Relaxed structures: Ba8Bi5Te

One point defect at a time was put into Ba8Bi5Te: Te-on-Bi antisite (site 2 of 2); C interstitial. The perfect cell has 28 atoms. Its lattice was held, and the atoms relaxed.

A neutral Te-on-Bi antisite (site 2 of 2) in Ba8Bi5Te (I-4), 28-atom cell, relaxed in r2SCAN:
28
Lattice="0 0 -10.651 -10.6557 0 0 0 10.6557 0" pbc="T T T"
Bi -0.013 0.027 -10.629
Ba -0.778 3.431 -10.048
Ba -9.886 7.261 -10.044
Bi -8.02 3.981 -9.319
Bi -2.653 6.664 -9.31
Ba -4.61 3.445 -8.582
Ba -6.075 7.246 -8.553
Te -5.295 0.022 -7.982
Ba -8.713 0.744 -7.433
Ba -1.878 9.879 -7.438
Te -1.359 2.655 -6.646
Bi -9.299 7.999 -6.638
Ba -8.693 4.586 -5.917
Ba -1.907 6.094 -5.915
Bi -5.296 5.309 -5.33
Ba -4.613 1.902 -4.697
Ba -6.075 8.721 -4.718
Bi -8.032 1.351 -4.03
Bi -2.641 9.322 -4.033
Ba -0.782 1.868 -3.223
Ba -9.891 8.746 -3.226
Te -0.017 5.297 -2.693
Ba -7.237 4.564 -2.079
Ba -3.432 6.095 -2.082
Bi -3.982 2.671 -1.317
Bi -6.678 7.986 -1.312
Ba -7.257 0.766 -0.628
Ba -3.412 9.892 -0.619

A neutral Te-on-Bi antisite (site 2 of 2) in Ba8Bi5Te (I-4), 28-atom cell, relaxed in PBEsol:
28
Lattice="0 0 -10.4611 -10.4701 0 0 0 10.4701 0" pbc="T T T"
Bi -0.011 0.026 -10.445
Ba -0.769 3.383 -9.877
Ba -9.71 7.12 -9.883
Bi -7.873 3.917 -9.15
Bi -2.611 6.547 -9.142
Ba -4.512 3.384 -8.415
Ba -5.982 7.114 -8.389
Te -5.208 0.019 -7.842
Ba -8.571 0.744 -7.309
Ba -1.846 9.708 -7.314
Te -1.327 2.608 -6.53
Bi -9.147 7.861 -6.522
Ba -8.564 4.496 -5.797
Ba -1.86 5.986 -5.796
Bi -5.207 5.217 -5.234
Ba -5.979 8.585 -4.652
Ba -4.518 1.856 -4.633
Bi -7.889 1.321 -3.953
Bi -2.596 9.159 -3.959
Ba -0.777 1.838 -3.165
Ba -9.711 8.596 -3.154
Te -0.015 5.207 -2.636
Ba -7.107 4.475 -2.055
Ba -3.373 6 -2.056
Bi -3.914 2.626 -1.297
Bi -6.556 7.846 -1.292
Ba -7.114 0.76 -0.596
Ba -3.365 9.712 -0.592

A neutral C interstitial in Ba8Bi5Te (I-4), 28-atom cell, relaxed in r2SCAN:
29
Lattice="0 0 -10.651 -10.6557 0 0 0 10.6557 0" pbc="T T T"
Ba -10.114 7.399 -10.433
Ba -0.74 3.513 -10.137
Bi -7.95 3.845 -9.429
Bi -2.702 6.638 -9.286
Ba -4.513 3.386 -8.577
Ba -6.188 7.139 -8.593
Te -5.214 10.584 -7.811
Ba -8.644 0.735 -7.409
Ba -1.814 9.773 -7.29
Bi -9.323 7.972 -6.88
Bi -1.264 2.527 -6.802
Ba -8.624 4.554 -6.044
Ba -1.806 5.908 -6.008
Bi -5.23 5.394 -5.326
Ba -4.51 2.029 -4.706
Ba -5.887 8.767 -4.727
Bi -7.907 1.338 -4.066
Bi -2.375 9.387 -3.686
Ba -9.558 8.602 -3.455
Ba -0.676 1.909 -3.388
Te -10.533 5.255 -2.824
Ba -7.102 4.592 -2.128
Ba -3.217 6.177 -2.073
C -1.088 9.09 -1.754
Bi -6.593 8.035 -1.352
Bi -3.884 2.643 -1.321
Ba -7.195 0.824 -0.731
Bi -0.154 0.079 -0.437
Ba -3.601 9.842 -0.334

A neutral C interstitial in Ba8Bi5Te (I-4), 28-atom cell, relaxed in PBEsol:
29
Lattice="0 0 -10.4611 -10.4701 0 0 0 10.4701 0" pbc="T T T"
Ba -9.931 7.239 -10.26
Ba -0.733 3.448 -9.973
Bi -7.816 3.805 -9.261
Bi -2.659 6.509 -9.099
Ba -4.431 3.333 -8.41
Ba -6.082 7.028 -8.431
Te -5.142 10.415 -7.691
Ba -8.513 0.727 -7.305
Ba -1.787 9.608 -7.202
Bi -9.162 7.829 -6.752
Bi -1.24 2.5 -6.673
Ba -8.487 4.466 -5.914
Ba -1.756 5.836 -5.861
Bi -5.133 5.297 -5.232
Ba -5.805 8.629 -4.665
Ba -4.414 1.968 -4.646
Bi -7.766 1.309 -3.994
Bi -2.346 9.226 -3.661
Ba -9.397 8.463 -3.364
Ba -0.666 1.873 -3.31
Te -10.332 5.159 -2.77
Ba -6.958 4.495 -2.103
Ba -3.131 6.121 -2.036
C -1.12 8.877 -1.708
Bi -3.808 2.607 -1.307
Bi -6.468 7.881 -1.333
Ba -7.063 0.799 -0.689
Bi -0.144 0.058 -0.395
Ba -3.531 9.68 -0.343
